Relaxed structures from a DFT study of interstitial Na in GeAsSe (Pnna)

They can include metastable forms and reference structures, such as a clean host or a free molecule. Learned potentials proposed many of the starting structures, and made any amorphous part.

A periodic cell (As16Ge16NaSe16, charge +1), relaxed in r2SCAN+rVV10:
49
Lattice="10.1717 0 0 0 10.1885 0 0 0 11.9088" pbc="T T T"
Na 3.821 10.146 0.583
Se 7.307 1.488 1.373
Se 0.355 8.65 1.364
Se 1.998 1.765 1.525
Se 5.677 8.368 1.518
As 4.712 4.184 1.634
As 9.796 4.189 1.633
As 2.969 5.912 1.605
As 8.061 5.916 1.629
Ge 1.219 0.004 2.932
Ge 6.423 10.145 2.937
Ge 8.675 2.518 3.041
Ge 9.144 7.63 3.028
Ge 3.59 2.6 3.135
Ge 4.051 7.536 3.101
Ge 1.282 5.079 3.233
Ge 6.37 5.073 3.241
As 4.672 0.837 4.465
As 9.743 0.876 4.532
As 2.933 9.262 4.455
As 8.052 9.256 4.536
Se 7.257 3.454 4.702
Se 0.395 6.706 4.691
Se 2.2 3.564 4.794
Se 5.43 6.597 4.784
Se 4.773 3.564 7.204
Se 2.826 6.632 7.173
Se 9.754 3.51 7.303
Se 8.016 6.704 7.283
As 2.08 0.909 7.42
As 5.562 9.365 7.418
As 7.291 0.948 7.517
As 0.349 9.32 7.494
Ge 3.794 5.111 8.695
Ge 8.875 5.112 8.797
Ge 1.438 7.597 8.841
Ge 3.808 0.026 8.918
Ge 1.04 2.561 8.935
Ge 6.164 2.636 8.893
Ge 6.569 7.678 8.905
Ge 8.899 0.02 9.15
As 2.142 4.255 10.341
As 5.424 6.02 10.311
Se 4.56 1.717 10.422
As 7.169 4.294 10.402
As 0.395 5.988 10.365
Se 3.03 8.511 10.383
Se 9.85 1.587 10.634
Se 7.93 8.637 10.612

A periodic cell (As16Ge16NaSe16, charge -1), relaxed in r2SCAN+rVV10:
49
Lattice="10.1717 0 0 0 10.1885 0 0 0 11.9088" pbc="T T T"
Na 4.118 0.274 0.569
Se 7.027 1.492 1.295
As 9.713 4.273 1.342
Se 0.346 8.677 1.402
As 7.977 5.974 1.484
Se 5.605 8.37 1.534
Se 1.932 1.659 1.591
As 4.687 4.101 1.623
As 3.001 5.887 1.569
Ge 8.831 2.36 2.829
Ge 1.177 5.037 3.026
Ge 9.068 7.603 2.961
Ge 6.382 10.148 2.953
Ge 4.037 7.485 3.116
Ge 1.159 10.129 3.101
Ge 3.53 2.556 3.156
Ge 6.415 5.004 3.158
As 4.647 0.823 4.509
Se 7.421 3.424 4.55
As 2.95 9.194 4.51
As 7.977 9.158 4.528
Se 0.324 6.61 4.58
Se 2.082 3.595 4.71
Se 5.434 6.487 4.739
As 9.687 0.716 4.784
Se 4.808 3.76 7.163
As 0.435 9.473 7.202
Se 8.149 6.712 7.347
As 2.174 1.014 7.387
As 7.283 1.019 7.395
Se 9.836 3.639 7.376
Se 2.735 6.765 7.353
As 5.592 9.381 7.357
Ge 3.791 5.214 8.745
Ge 6.215 2.743 8.769
Ge 3.86 0.043 8.885
Ge 8.978 0.091 8.922
Ge 1.125 2.608 8.944
Ge 6.643 7.74 8.872
Ge 9.013 5.192 8.974
Ge 1.313 7.812 9.072
Se 4.638 1.806 10.288
As 5.49 6.11 10.312
As 2.252 4.21 10.419
As 7.174 4.32 10.392
Se 9.873 1.574 10.543
Se 3.207 8.633 10.498
Se 8.041 8.755 10.497
As 0.514 5.93 10.626

A periodic cell (As16Ge16NaSe16, charge +1), relaxed in r2SCAN+rVV10:
49
Lattice="10.1717 0 0 0 10.1885 0 0 0 11.9088" pbc="T T T"
Na 3.307 9.856 0.525
Se 0.291 8.651 1.343
Se 7.214 1.489 1.372
Se 5.517 8.397 1.445
Se 1.926 1.75 1.577
As 9.738 4.131 1.632
As 2.914 5.842 1.607
As 8.005 5.861 1.584
As 4.662 4.121 1.652
Ge 6.319 10.113 2.892
Ge 8.608 2.467 3.047
Ge 9.075 7.581 2.979
Ge 1.134 10.16 2.965
Ge 3.993 7.489 3.082
Ge 3.545 2.547 3.171
Ge 1.225 5.02 3.233
Ge 6.338 5.027 3.227
As 4.61 0.768 4.48
As 9.632 0.803 4.544
As 2.861 9.196 4.46
As 7.946 9.179 4.482
Se 7.23 3.439 4.719
Se 5.422 6.586 4.745
Se 0.326 6.673 4.654
Se 2.143 3.522 4.812
Se 2.736 6.427 7.097
Se 4.703 3.38 7.23
Se 9.722 3.365 7.325
Se 8 6.556 7.264
As 2.066 0.803 7.417
As 5.575 9.262 7.381
As 7.283 0.863 7.518
As 0.321 9.223 7.465
Ge 3.747 4.987 8.67
Ge 8.832 4.971 8.805
Ge 1.388 7.446 8.759
Ge 6.106 2.486 8.93
Ge 6.558 7.56 8.869
Ge 3.812 10.076 8.88
Ge 1.025 2.437 8.956
Ge 8.882 10.089 9.144
Se 3.066 8.28 10.248
As 2.111 4.156 10.345
As 0.358 5.881 10.346
As 5.389 5.911 10.271
As 7.115 4.17 10.404
Se 4.582 1.472 10.485
Se 7.909 8.506 10.592
Se 9.856 1.432 10.653

A periodic cell (As16Ge16NaSe16, charge +1), relaxed in r2SCAN+rVV10:
49
Lattice="10.1717 0 0 0 10.1885 0 0 0 11.9088" pbc="T T T"
Na 4.337 0.296 0.534
Se 7.293 1.428 1.345
Se 0.389 8.574 1.319
Se 2.066 1.684 1.448
Se 5.67 8.313 1.51
As 4.721 4.165 1.629
As 9.798 4.161 1.596
As 2.976 5.889 1.588
As 8.069 5.89 1.581
Ge 1.246 10.139 2.866
Ge 6.44 10.078 2.94
Ge 8.68 2.484 2.993
Ge 9.161 7.589 2.992
Ge 3.589 2.561 3.105
Ge 4.043 7.514 3.093
Ge 1.282 5.052 3.201
Ge 6.391 5.06 3.217
As 2.933 9.247 4.431
As 4.687 0.816 4.456
As 9.785 0.86 4.472
As 8.101 9.23 4.508
Se 7.28 3.427 4.661
Se 0.398 6.668 4.672
Se 2.183 3.517 4.752
Se 5.447 6.583 4.762
Se 4.814 3.676 7.133
Se 2.865 6.766 7.242
Se 9.754 3.589 7.284
Se 8.018 6.776 7.306
As 2.048 0.931 7.412
As 5.536 9.393 7.415
As 7.285 0.963 7.477
As 0.332 9.327 7.512
Ge 3.811 5.159 8.68
Ge 6.197 2.712 8.799
Ge 8.899 5.184 8.804
Ge 3.79 0.09 8.907
Ge 1.021 2.609 8.908
Ge 1.475 7.694 8.929
Ge 6.558 7.734 8.923
Ge 8.884 0.077 9.141
Se 4.526 1.886 10.295
As 2.15 4.287 10.312
As 5.438 6.048 10.314
As 7.185 4.322 10.374
As 0.418 6.034 10.38
Se 2.988 8.702 10.499
Se 9.817 1.665 10.615
Se 7.895 8.727 10.626

A periodic cell (As16Ge16NaSe16, charge -1), relaxed in r2SCAN+rVV10:
49
Lattice="10.1717 0 0 0 10.1885 0 0 0 11.9088" pbc="T T T"
Na 3.828 0.068 0.558
Se 7.035 1.517 1.272
As 9.709 4.285 1.328
Se 0.335 8.717 1.384
As 3.001 5.899 1.537
As 7.981 5.993 1.46
Se 5.598 8.385 1.502
Se 1.893 1.714 1.598
As 4.688 4.112 1.604
Ge 8.819 2.379 2.817
Ge 9.069 7.622 2.939
Ge 6.375 10.167 2.913
Ge 1.183 5.05 3.004
Ge 3.532 2.57 3.141
Ge 6.424 5.013 3.132
Ge 4.038 7.487 3.092
Ge 1.141 10.162 3.098
As 4.65 0.831 4.484
Se 7.409 3.435 4.541
As 2.95 9.204 4.481
As 7.962 9.171 4.499
Se 0.33 6.63 4.552
Se 2.093 3.62 4.698
Se 5.43 6.483 4.715
As 9.663 0.734 4.775
Se 4.783 3.666 7.195
As 0.43 9.456 7.159
Se 8.127 6.643 7.322
Se 2.693 6.655 7.274
As 5.598 9.362 7.334
As 2.172 0.991 7.361
As 7.279 1.006 7.405
Se 9.795 3.572 7.38
Ge 3.756 5.162 8.725
Ge 6.187 2.678 8.827
Ge 6.633 7.7 8.837
Ge 3.853 0.001 8.858
Ge 8.983 0.042 8.904
Ge 1.112 2.563 8.936
Ge 8.971 5.131 8.971
Ge 1.276 7.728 8.975
As 5.456 6.087 10.278
Se 4.644 1.684 10.352
As 2.228 4.171 10.413
As 7.137 4.291 10.415
Se 3.178 8.52 10.393
Se 9.891 1.502 10.54
Se 8.041 8.697 10.467
As 0.492 5.894 10.596

A periodic cell (As16Ge16NaSe16, charge -1), relaxed in r2SCAN+rVV10:
49
Lattice="10.1717 0 0 0 10.1885 0 0 0 11.9088" pbc="T T T"
Na 3.719 0.014 0.577
As 4.604 4.335 1.359
Se 0.323 8.665 1.405
Se 7.183 1.458 1.46
Se 1.831 1.759 1.458
As 2.869 6.049 1.528
As 9.756 4.151 1.614
As 8.073 5.931 1.575
Se 5.61 8.474 1.577
Ge 3.755 2.481 2.924
Ge 1.198 0.041 2.961
Ge 8.611 2.515 3.049
Ge 6.256 5.077 3.043
Ge 9.135 7.593 3.048
Ge 3.965 7.584 3.098
Ge 6.343 10.155 3.129
Ge 1.308 5.032 3.167
As 2.86 9.247 4.525
As 9.703 0.893 4.554
Se 2.352 3.535 4.637
Se 7.145 3.525 4.621
As 8.075 9.208 4.58
Se 5.376 6.545 4.692
Se 0.363 6.587 4.684
As 4.633 0.743 4.76
As 5.617 9.443 7.166
Se 4.85 3.63 7.28
Se 9.795 3.618 7.313
Se 2.936 6.564 7.258
As 2.053 0.947 7.379
Se 7.906 6.722 7.408
As 7.37 0.956 7.46
As 0.384 9.291 7.473
Ge 3.878 0.027 8.736
Ge 1.51 7.603 8.848
Ge 1.038 2.583 8.922
Ge 6.257 2.599 8.891
Ge 3.905 5.106 8.881
Ge 8.873 5.165 8.86
Ge 6.423 7.768 9.084
Ge 8.917 10.154 9.127
Se 4.621 1.63 10.348
Se 3.148 8.551 10.311
As 2.127 4.239 10.386
As 0.436 6.033 10.399
As 7.272 4.18 10.476
Se 9.857 1.567 10.596
As 5.528 5.895 10.576
Se 8.129 8.588 10.681

A periodic cell (As32Ge32NaSe32, charge +1), relaxed in r2SCAN+rVV10:
97
Lattice="10.1717 10.1885 0 10.1717 -10.1885 0 10.1717 0 -11.9088" pbc="T T T"
Na 14.012 -0.01 -11.38
Se 20.7 -1.606 -10.601
Se 25.801 -1.605 -10.625
Se 17.467 1.5 -10.618
Se 22.537 1.577 -10.624
Se 27.64 1.577 -10.602
Se 20.699 8.655 -10.625
As 14.894 -5.979 -10.356
As 13.146 -4.235 -10.374
As 23.281 -4.231 -10.364
Se 15.839 -1.807 -10.449
Se 12.163 1.777 -10.449
As 14.858 4.215 -10.359
As 19.96 4.211 -10.4
As 18.214 5.957 -10.406
As 19.957 -5.97 -10.31
As 18.215 -4.235 -10.317
Ge 11.38 0.007 -9.052
Ge 21.632 -0.009 -9.133
Ge 26.699 -0.009 -9.132
Ge 24.391 -2.551 -8.953
Ge 16.611 -0.033 -9.043
Ge 18.86 2.543 -8.973
Ge 23.938 2.54 -8.956
Ge 19.295 7.638 -8.971
Ge 18.847 -7.656 -8.912
Ge 14.223 -2.636 -8.851
Ge 19.314 -2.547 -8.904
Ge 13.766 2.619 -8.851
Ge 16.546 5.105 -8.785
Ge 21.621 5.089 -8.789
Ge 16.538 -5.11 -8.719
Ge 21.63 -5.078 -8.72
As 8.005 -0.909 -7.519
As 13.124 -0.876 -7.522
As 23.299 -0.875 -7.524
As 9.727 0.856 -7.45
As 14.869 0.866 -7.522
As 19.99 0.913 -7.526
As 25.04 0.877 -7.528
As 18.274 -0.857 -7.437
Se 10.558 -3.48 -7.314
Se 17.442 3.492 -7.314
Se 22.523 3.505 -7.297
Se 15.645 6.693 -7.291
Se 17.431 -6.715 -7.248
Se 15.595 -3.581 -7.171
Se 20.737 -3.473 -7.239
Se 12.398 3.583 -7.177
Se 13.041 6.633 -4.751
Se 14.892 -6.633 -4.747
Se 8 -3.49 -4.68
Se 13.036 -3.484 -4.673
Se 18.15 -3.503 -4.652
Se 9.781 3.502 -4.656
Se 14.891 3.485 -4.678
Se 19.931 3.501 -4.688
As 5.53 -0.862 -4.532
As 20.675 -0.877 -4.48
As 7.263 0.893 -4.478
As 22.408 0.882 -4.543
As 10.556 -0.869 -4.407
As 15.635 -0.863 -4.412
As 12.303 0.876 -4.417
As 17.382 0.884 -4.419
Ge 8.879 -5.089 -3.186
Ge 13.964 -5.083 -3.214
Ge 8.882 5.097 -3.161
Ge 13.966 5.091 -3.218
Ge 6.164 2.613 -3.116
Ge 11.607 7.597 -3.126
Ge 11.199 -7.635 -3.048
Ge 6.569 -2.527 -3.042
Ge 11.645 -2.542 -2.983
Ge 16.733 -2.538 -2.996
Ge 3.799 0.02 -3.03
Ge 11.208 2.557 -2.997
Ge 16.295 2.561 -2.989
Ge 8.89 0.025 -2.817
Ge 13.971 0.013 -2.802
Ge 19.053 0.004 -2.822
As 12.295 -5.965 -1.61
As 10.545 -4.225 -1.579
As 15.614 -4.208 -1.59
Se 2.985 -1.653 -1.555
As 7.189 4.233 -1.577
As 12.309 4.243 -1.585
As 17.376 4.255 -1.575
As 10.565 5.992 -1.59
As 15.628 5.995 -1.622
Se 4.598 1.694 -1.543
Se 9.83 -8.601 -1.352
Se 13.06 -1.586 -1.325
Se 18.146 -1.582 -1.333
Se 7.93 -1.549 -1.347
Se 9.792 1.616 -1.325
Se 14.878 1.617 -1.322

A periodic cell (As32Ge32NaSe32, charge -1), relaxed in r2SCAN+rVV10:
97
Lattice="10.1717 10.1885 0 10.1717 -10.1885 0 10.1717 0 -11.9088" pbc="T T T"
Na 13.853 0.049 -11.322
Se 20.691 -1.532 -10.674
As 19.852 -5.856 -10.556
Se 25.818 -1.624 -10.59
Se 17.446 1.537 -10.629
Se 22.55 1.59 -10.624
Se 27.592 1.573 -10.576
Se 15.765 -1.722 -10.479
As 14.894 -5.976 -10.364
As 13.135 -4.231 -10.366
As 23.285 -4.216 -10.425
As 18.136 -4.136 -10.419
Se 10.476 -1.516 -10.448
As 14.794 4.166 -10.374
As 19.949 4.209 -10.393
As 18.191 5.945 -10.373
Se 11.98 1.731 -10.308
Ge 21.636 -0.002 -9.145
Ge 26.735 -0.02 -9.102
Ge 24.378 -2.572 -8.96
Ge 19.266 -2.478 -9.015
Ge 16.555 0.026 -9.049
Ge 18.858 2.537 -8.976
Ge 23.965 2.539 -8.955
Ge 19.003 -7.678 -8.913
Ge 21.521 -5.064 -8.905
Ge 14.2 -2.609 -8.853
Ge 19.25 7.571 -8.855
Ge 16.568 -5.092 -8.754
Ge 11.27 -0.014 -8.782
Ge 13.651 2.628 -8.83
Ge 16.496 5.047 -8.8
Ge 21.622 5.073 -8.78
As 23.294 -0.885 -7.533
As 18.241 -0.838 -7.482
As 14.826 0.912 -7.501
As 19.982 0.907 -7.532
As 25.042 0.866 -7.528
Se 20.688 -3.451 -7.379
As 7.904 -1.022 -7.416
As 13.149 -0.89 -7.433
Se 17.425 -6.693 -7.297
Se 17.437 3.47 -7.312
Se 22.533 3.486 -7.298
Se 15.578 6.606 -7.286
Se 10.546 -3.57 -7.239
Se 15.587 -3.567 -7.207
Se 12.278 3.678 -7.228
As 9.614 0.705 -7.118
Se 14.848 -6.657 -4.708
As 10.631 -0.796 -4.703
Se 9.753 3.547 -4.724
Se 14.922 3.542 -4.675
Se 13.01 6.635 -4.724
Se 8.11 -3.598 -4.589
Se 12.997 -3.527 -4.589
Se 18.108 -3.51 -4.644
As 5.527 -0.953 -4.552
As 7.196 0.867 -4.568
As 20.648 -0.898 -4.452
As 22.401 0.837 -4.49
As 12.359 0.937 -4.519
Se 19.952 3.461 -4.521
As 15.611 -0.875 -4.405
As 17.362 0.872 -4.397
Ge 13.903 -5.123 -3.152
Ge 8.849 5.08 -3.172
Ge 13.982 5.115 -3.187
Ge 8.954 -0.001 -3.059
Ge 6.15 2.564 -3.136
Ge 11.218 2.583 -3.107
Ge 11.569 7.579 -3.092
Ge 8.967 -5.126 -2.965
Ge 6.638 -2.566 -3.045
Ge 16.685 -2.557 -2.983
Ge 3.813 -0.074 -3.024
Ge 16.28 2.562 -2.973
Ge 11.223 -7.729 -2.922
Ge 11.473 -2.535 -2.927
Ge 13.913 0.002 -2.83
Ge 19.018 -0.022 -2.795
As 15.601 -4.245 -1.574
As 7.172 4.184 -1.589
As 12.294 4.217 -1.609
As 10.536 5.953 -1.582
As 15.649 6.014 -1.585
As 12.354 -6.1 -1.482
Se 4.66 1.572 -1.53
Se 9.805 1.564 -1.489
As 17.339 4.218 -1.497
Se 13.129 8.488 -1.514
Se 8.036 -1.507 -1.448
Se 14.825 1.62 -1.352
Se 9.809 -8.697 -1.264
As 10.638 -4.361 -1.304
Se 13.099 -1.59 -1.328
Se 18.108 -1.615 -1.319

A periodic cell (As32Ge32NaSe32, charge +1), relaxed in r2SCAN+rVV10:
97
Lattice="10.1717 10.1885 0 10.1717 -10.1885 0 10.1717 0 -11.9088" pbc="T T T"
Na 23.764 -0.228 -11.394
Se 15.631 -1.582 -10.629
Se 20.705 -1.456 -10.611
Se 12.369 1.601 -10.617
Se 17.471 1.599 -10.592
Se 27.628 1.567 -10.623
Se 20.707 8.608 -10.622
Se 25.939 -1.712 -10.504
As 14.867 -5.958 -10.352
As 19.977 -5.958 -10.39
As 13.116 -4.215 -10.359
As 18.236 -4.206 -10.405
As 23.323 -4.211 -10.37
Se 22.323 1.843 -10.4
As 14.896 4.233 -10.359
As 19.953 4.238 -10.311
As 18.211 5.975 -10.342
Ge 11.461 0.006 -9.135
Ge 16.528 0.006 -9.131
Ge 26.751 0.02 -9.079
Ge 18.868 -7.627 -8.969
Ge 14.225 -2.532 -8.955
Ge 19.316 -2.526 -8.967
Ge 21.536 0.07 -9.001
Ge 13.775 2.561 -8.952
Ge 24.396 -2.59 -8.863
Ge 18.837 2.564 -8.897
Ge 19.303 7.672 -8.941
Ge 16.562 -5.06 -8.788
Ge 21.636 -5.083 -8.783
Ge 23.953 2.654 -8.821
Ge 16.541 5.112 -8.733
Ge 21.627 5.134 -8.718
As 13.127 -0.863 -7.524
As 18.174 -0.898 -7.514
As 8.074 -0.835 -7.484
As 23.299 -0.842 -7.506
As 9.811 0.916 -7.531
As 14.868 0.889 -7.528
As 25.049 0.895 -7.506
As 19.871 0.891 -7.414
Se 17.466 -6.66 -7.308
Se 15.661 -3.47 -7.295
Se 20.755 -3.453 -7.315
Se 10.544 -3.44 -7.261
Se 12.371 3.529 -7.287
Se 17.423 3.518 -7.243
Se 22.569 3.62 -7.161
Se 15.621 6.664 -7.196
Se 13.013 -3.645 -4.821
Se 14.915 -6.745 -4.681
Se 18.223 -3.521 -4.701
Se 9.802 3.461 -4.671
Se 14.896 3.504 -4.686
Se 13.073 6.681 -4.663
Se 7.992 -3.524 -4.639
As 15.757 -0.868 -4.567
Se 19.964 3.477 -4.638
As 10.527 -0.88 -4.487
As 12.279 0.861 -4.528
As 17.469 0.905 -4.458
As 5.496 -0.876 -4.403
As 20.76 -0.879 -4.409
As 7.244 0.869 -4.403
As 22.504 0.869 -4.412
Ge 13.987 -5.119 -3.248
Ge 11.612 -2.647 -3.19
Ge 8.913 5.073 -3.19
Ge 13.99 5.093 -3.183
Ge 8.886 -5.12 -3.148
Ge 16.786 -2.543 -3.079
Ge 11.232 -7.65 -2.982
Ge 6.587 -2.551 -2.982
Ge 14.029 -0.027 -3.043
Ge 6.152 2.545 -2.98
Ge 11.247 2.529 -3.024
Ge 16.333 2.564 -3.044
Ge 11.675 7.633 -2.986
Ge 3.83 0.004 -2.799
Ge 8.917 -0.013 -2.809
Ge 19.096 0.009 -2.814
As 15.657 -4.202 -1.66
Se 13.251 -1.799 -1.665
As 12.334 -5.948 -1.595
As 10.581 -4.206 -1.601
As 7.231 4.245 -1.58
As 12.326 4.21 -1.584
As 10.573 5.947 -1.581
As 15.638 5.972 -1.567
Se 14.831 1.555 -1.459
As 17.374 4.214 -1.545
Se 18.135 -1.58 -1.364
Se 9.822 -8.598 -1.309
Se 2.915 -1.595 -1.326
Se 8.004 -1.596 -1.322
Se 4.733 1.606 -1.313
Se 9.885 1.551 -1.327

A periodic cell (As16Ge16NaSe16, charge +1), relaxed in r2SCAN+rVV10:
49
Lattice="10.1717 0 0 0 10.1885 0 0 0 11.9088" pbc="T T T"
Na 4.297 0.277 0.536
Se 0.366 8.599 1.302
Se 7.276 1.446 1.353
Se 2.052 1.712 1.434
Se 5.675 8.335 1.527
As 4.711 4.191 1.622
As 9.781 4.183 1.582
As 2.966 5.916 1.587
As 8.048 5.912 1.581
Ge 1.227 10.166 2.843
Ge 8.67 2.508 2.989
Ge 9.143 7.618 2.981
Ge 6.422 10.113 2.959
Ge 3.575 2.583 3.091
Ge 4.037 7.532 3.095
Ge 1.263 5.073 3.189
Ge 6.376 5.079 3.22
As 2.914 9.274 4.413
As 4.661 0.84 4.452
As 9.778 0.884 4.465
As 8.094 9.255 4.511
Se 2.17 3.539 4.739
Se 7.277 3.453 4.662
Se 0.375 6.686 4.661
Se 5.43 6.598 4.768
Se 4.807 3.693 7.131
Se 2.858 6.782 7.222
Se 9.76 3.604 7.28
Se 8.025 6.788 7.284
As 2.049 0.96 7.412
As 5.55 9.423 7.399
As 7.299 0.992 7.465
As 0.335 9.36 7.503
Ge 3.811 5.186 8.669
Ge 6.197 2.73 8.791
Ge 8.901 5.203 8.793
Ge 3.799 0.108 8.892
Ge 1.024 2.634 8.911
Ge 1.475 7.718 8.911
Ge 6.566 7.751 8.899
Ge 8.886 0.102 9.139
Se 4.54 1.887 10.296
As 2.152 4.319 10.308
As 5.436 6.079 10.301
As 7.179 4.35 10.357
As 0.417 6.063 10.37
Se 3 8.709 10.481
Se 9.816 1.687 10.616
Se 7.899 8.735 10.61

A periodic cell (As32Ge32NaSe32, charge +1), relaxed in r2SCAN+rVV10:
97
Lattice="10.1717 10.1885 0 10.1717 -10.1885 0 10.1717 0 -11.9088" pbc="T T T"
Na 14.424 0.211 -11.372
Se 20.702 -1.645 -10.585
Se 25.812 -1.647 -10.622
Se 17.478 1.404 -10.6
Se 22.543 1.536 -10.625
Se 27.649 1.54 -10.615
Se 20.725 8.579 -10.63
Se 12.233 1.678 -10.484
As 13.148 -4.272 -10.357
As 23.285 -4.265 -10.362
Se 15.852 -1.884 -10.408
As 14.856 4.178 -10.355
As 19.938 4.172 -10.399
As 18.201 5.928 -10.409
As 14.899 -6.014 -10.346
As 19.972 -6.008 -10.309
As 18.231 -4.271 -10.296
Ge 11.414 -0.058 -9.075
Ge 21.64 -0.043 -9.125
Ge 26.712 -0.043 -9.138
Ge 16.637 -0.117 -8.995
Ge 18.849 2.502 -8.962
Ge 23.94 2.501 -8.956
Ge 19.305 7.596 -8.973
Ge 18.865 -7.704 -8.928
Ge 19.336 -2.591 -8.875
Ge 24.397 -2.584 -8.949
Ge 13.778 2.562 -8.853
Ge 14.216 -2.682 -8.821
Ge 21.611 5.038 -8.79
Ge 16.541 5.073 -8.782
Ge 16.546 -5.154 -8.703
Ge 21.645 -5.129 -8.715
As 8.024 -0.938 -7.53
As 13.129 -0.913 -7.503
As 23.311 -0.906 -7.52
As 9.762 0.812 -7.478
As 14.884 0.818 -7.506
As 25.053 0.844 -7.533
As 20.007 0.891 -7.515
As 18.314 -0.9 -7.396
Se 17.459 -6.767 -7.253
Se 10.547 -3.542 -7.307
Se 17.419 3.447 -7.314
Se 22.516 3.456 -7.298
Se 15.639 6.653 -7.281
Se 15.599 -3.632 -7.15
Se 20.766 -3.527 -7.224
Se 12.397 3.511 -7.184
Se 14.944 -6.571 -4.801
Se 7.995 -3.48 -4.652
Se 13.051 -3.456 -4.66
Se 19.917 3.509 -4.688
Se 13.073 6.672 -4.658
Se 18.179 -3.483 -4.627
As 22.385 0.87 -4.553
Se 9.813 3.522 -4.636
Se 14.902 3.496 -4.647
As 5.514 -0.867 -4.507
As 7.268 0.87 -4.482
As 10.552 -0.871 -4.389
As 15.642 -0.866 -4.39
As 20.676 -0.904 -4.433
As 12.303 0.87 -4.396
As 17.387 0.882 -4.408
Ge 8.882 -5.086 -3.17
Ge 13.987 -5.075 -3.231
Ge 6.194 2.643 -3.173
Ge 13.989 5.089 -3.163
Ge 11.193 -7.635 -3.062
Ge 8.919 5.12 -3.142
Ge 6.557 -2.527 -3.014
Ge 11.653 -2.535 -2.966
Ge 16.746 -2.535 -2.973
Ge 3.777 0.047 -3.026
Ge 11.218 2.554 -2.972
Ge 16.303 2.554 -2.967
Ge 11.64 7.63 -3.026
Ge 8.887 0.028 -2.802
Ge 13.973 0.008 -2.785
Ge 19.05 0.009 -2.802
As 12.31 -5.969 -1.634
As 10.561 -4.229 -1.576
As 15.629 -4.22 -1.585
Se 4.561 1.808 -1.631
As 7.21 4.226 -1.591
As 15.648 5.992 -1.572
Se 2.963 -1.533 -1.451
As 12.326 4.227 -1.547
As 17.39 4.245 -1.549
As 10.59 5.987 -1.534
Se 9.836 -8.587 -1.346
Se 13.063 -1.584 -1.3
Se 18.145 -1.571 -1.305
Se 7.91 -1.532 -1.326
Se 9.788 1.618 -1.308
Se 14.878 1.613 -1.303

A periodic cell (As16Ge16NaSe16, charge +1), relaxed in r2SCAN+rVV10:
49
Lattice="10.1717 0 0 0 10.1885 0 0 0 11.9088" pbc="T T T"
Se 5.34 8.723 1.165
Se 2.138 1.631 1.343
Se 7.252 1.631 1.293
Se 0.432 8.603 1.276
As 8.146 5.898 1.405
As 4.665 4.21 1.487
As 2.917 5.937 1.503
As 9.866 4.154 1.559
Ge 6.331 0.004 2.733
Ge 1.257 0.012 2.812
Ge 3.963 7.72 2.814
Ge 9.142 7.619 2.873
Ge 8.697 2.52 2.955
Ge 3.6 2.561 2.977
Ge 6.404 5.115 2.959
Ge 1.294 5.1 3.182
Se 5.614 6.887 4.34
As 7.981 9.242 4.321
As 9.715 0.829 4.401
As 4.68 0.861 4.379
As 2.924 9.291 4.396
Se 7.23 3.554 4.548
Se 0.317 6.695 4.615
Se 2.271 3.57 4.681
Na 5.941 5.314 6.527
Se 9.805 3.546 7.314
Se 2.774 6.523 7.279
Se 8.096 6.839 7.399
As 7.214 0.893 7.549
Se 4.465 3.254 7.479
As 5.449 9.338 7.534
As 2.094 0.9 7.6
As 0.375 9.315 7.583
Ge 8.889 5.104 8.828
Ge 3.661 5.026 8.88
Ge 0.968 2.554 9.037
Ge 1.468 7.612 8.97
Ge 6.529 7.713 9.018
Ge 6.101 2.472 9.069
Ge 3.78 10.187 9.172
Ge 8.854 10.182 9.179
As 7.154 4.261 10.386
As 0.332 6.003 10.443
As 5.406 5.977 10.353
As 2.022 4.224 10.519
Se 2.939 8.513 10.601
Se 4.717 1.51 10.735
Se 9.684 1.627 10.666
Se 7.91 8.646 10.702
